Relaxed structures: Nb2NiAs

In Nb2NiAs, every As atom was replaced by Sb or Bi. Each began in the structure of Nb2NiAs, and the atoms and the lattice relaxed within its symmetry.

Nb2NiAs (P21/m), relaxed in PBEsol (our DFT code):
{"group": "P2_1/m", "cell": {"a": 5.078, "b": 3.596, "c": 7.024, "beta": 109.85}, "sites": [["As", "2e", 0.3533, 0.25, 0.216], ["Nb", "2e", 0.1912, 0.75, 0.4285], ["Nb", "2e", 0.1961, 0.75, 0.9211], ["Ni", "2e", 0.3481, 0.25, 0.7133]]}

Nb2NiAs (P21/m), relaxed in SG4 (VASP):
{"group": "P2_1/m", "cell": {"a": 5.076, "b": 3.598, "c": 7.012, "beta": 109.81}, "sites": [["As", "2e", 0.3536, 0.25, 0.216], ["Nb", "2e", 0.1916, 0.75, 0.4283], ["Nb", "2e", 0.1958, 0.75, 0.9214], ["Ni", "2e", 0.3476, 0.25, 0.7132]]}

Nb2NiAs (P21/m), relaxed in HSE06 (our DFT code):
{"group": "P2_1/m", "cell": {"a": 5.115, "b": 3.595, "c": 6.996, "beta": 109.64}, "sites": [["As", "2e", 0.3586, 0.25, 0.2164], ["Nb", "2e", 0.1884, 0.75, 0.9198], ["Nb", "2e", 0.1889, 0.75, 0.4265], ["Ni", "2e", 0.351, 0.25, 0.7147]]}

Nb2NiAs (P21/m), relaxed in HISS (our DFT code):
{"group": "P2_1/m", "cell": {"a": 5.108, "b": 3.58, "c": 6.961, "beta": 109.61}, "sites": [["As", "2e", 0.3608, 0.25, 0.216], ["Nb", "2e", 0.1855, 0.75, 0.9196], ["Nb", "2e", 0.1896, 0.75, 0.4262], ["Ni", "2e", 0.3526, 0.25, 0.7148]]}

Nb2NiSb (P21/m), relaxed in PBEsol (our DFT code):
{"group": "P2_1/m", "cell": {"a": 5.531, "b": 3.75, "c": 6.87, "beta": 108.22}, "sites": [["Nb", "2e", 0.1584, 0.75, 0.4252], ["Nb", "2e", 0.1629, 0.75, 0.905], ["Ni", "2e", 0.331, 0.25, 0.7106], ["Sb", "2e", 0.3705, 0.25, 0.219]]}

Nb2NiSb (P21/m), relaxed in SG4 (VASP):
{"group": "P2_1/m", "cell": {"a": 5.528, "b": 3.762, "c": 6.825, "beta": 108.06}, "sites": [["Nb", "2e", 0.1581, 0.75, 0.4249], ["Nb", "2e", 0.162, 0.75, 0.9053], ["Ni", "2e", 0.3327, 0.25, 0.7109], ["Sb", "2e", 0.3711, 0.25, 0.2191]]}

Nb2NiSb (P21/m), relaxed in HISS (our DFT code):
{"group": "P2_1/m", "cell": {"a": 5.604, "b": 3.738, "c": 6.768, "beta": 108.06}, "sites": [["Nb", "2e", 0.1512, 0.75, 0.8997], ["Nb", "2e", 0.1564, 0.75, 0.4211], ["Ni", "2e", 0.3397, 0.25, 0.7111], ["Sb", "2e", 0.3749, 0.25, 0.2152]]}

Nb2NiBi (P21/m), unstable to distortion according to a learned potential, relaxed in PBEsol (our DFT code):
{"group": "P2_1/m", "cell": {"a": 5.986, "b": 3.698, "c": 6.722, "beta": 106.25}, "sites": [["Bi", "2e", 0.3875, 0.25, 0.2107], ["Nb", "2e", 0.1224, 0.75, 0.8897], ["Nb", "2e", 0.148, 0.75, 0.4222], ["Ni", "2e", 0.3061, 0.25, 0.7061]]}

Nb2NiBi (P21/m), unstable to distortion according to a learned potential, relaxed in SG4 (VASP):
{"group": "P2_1/m", "cell": {"a": 5.955, "b": 3.73, "c": 6.668, "beta": 106.2}, "sites": [["Bi", "2e", 0.3869, 0.25, 0.2108], ["Nb", "2e", 0.1241, 0.75, 0.8903], ["Nb", "2e", 0.1483, 0.75, 0.4219], ["Ni", "2e", 0.3093, 0.25, 0.707]]}

Nb2NiBi (P21/m), unstable to distortion according to a learned potential, relaxed in HSE06 (our DFT code):
{"group": "P2_1/m", "cell": {"a": 6.001, "b": 3.727, "c": 6.708, "beta": 106.82}, "sites": [["Bi", "2e", 0.3842, 0.25, 0.2117], ["Nb", "2e", 0.1247, 0.75, 0.8885], ["Nb", "2e", 0.1461, 0.75, 0.4208], ["Ni", "2e", 0.3165, 0.25, 0.7095]]}

Nb2NiBi (P21/m), unstable to distortion according to a learned potential, relaxed in HISS (our DFT code):
{"group": "P2_1/m", "cell": {"a": 5.968, "b": 3.726, "c": 6.683, "beta": 106.93}, "sites": [["Bi", "2e", 0.3829, 0.25, 0.2113], ["Nb", "2e", 0.1261, 0.75, 0.8884], ["Nb", "2e", 0.1465, 0.75, 0.4211], ["Ni", "2e", 0.3215, 0.25, 0.7105]]}

Nb2NiSb (P21/m), held on the lattice of Nb2NiAs, relaxed in r2SCAN (our DFT code):
{"group": "P2_1/m", "cell": {"a": 5.117, "b": 3.608, "c": 7.084, "beta": 109.9}, "sites": [["Nb", "2e", 0.1737, 0.75, 0.4374], ["Nb", "2e", 0.2104, 0.75, 0.9147], ["Ni", "2e", 0.3382, 0.25, 0.7117], ["Sb", "2e", 0.3406, 0.25, 0.2203]]}

Nb2NiSb (P21/m), held on the lattice of Nb2NiAs, relaxed in PBEsol (our DFT code):
{"group": "P2_1/m", "cell": {"a": 5.078, "b": 3.596, "c": 7.025, "beta": 109.85}, "sites": [["Nb", "2e", 0.1739, 0.75, 0.4377], ["Nb", "2e", 0.2116, 0.75, 0.915], ["Ni", "2e", 0.3387, 0.25, 0.7112], ["Sb", "2e", 0.339, 0.25, 0.2202]]}

Nb2NiSb (P21/m), held on the lattice of Nb2NiAs, relaxed in SG4 (VASP):
{"group": "P2_1/m", "cell": {"a": 5.077, "b": 3.597, "c": 7.014, "beta": 109.83}, "sites": [["Nb", "2e", 0.1738, 0.75, 0.4372], ["Nb", "2e", 0.2106, 0.75, 0.9152], ["Ni", "2e", 0.3384, 0.25, 0.7109], ["Sb", "2e", 0.3399, 0.25, 0.2203]]}

Nb2NiSb (P21/m), held on the lattice of Nb2NiAs, relaxed in HISS (our DFT code):
{"group": "P2_1/m", "cell": {"a": 5.108, "b": 3.579, "c": 6.966, "beta": 109.64}, "sites": [["Nb", "2e", 0.1708, 0.75, 0.4327], ["Nb", "2e", 0.1972, 0.75, 0.9149], ["Ni", "2e", 0.3397, 0.25, 0.7121], ["Sb", "2e", 0.3517, 0.25, 0.2215]]}
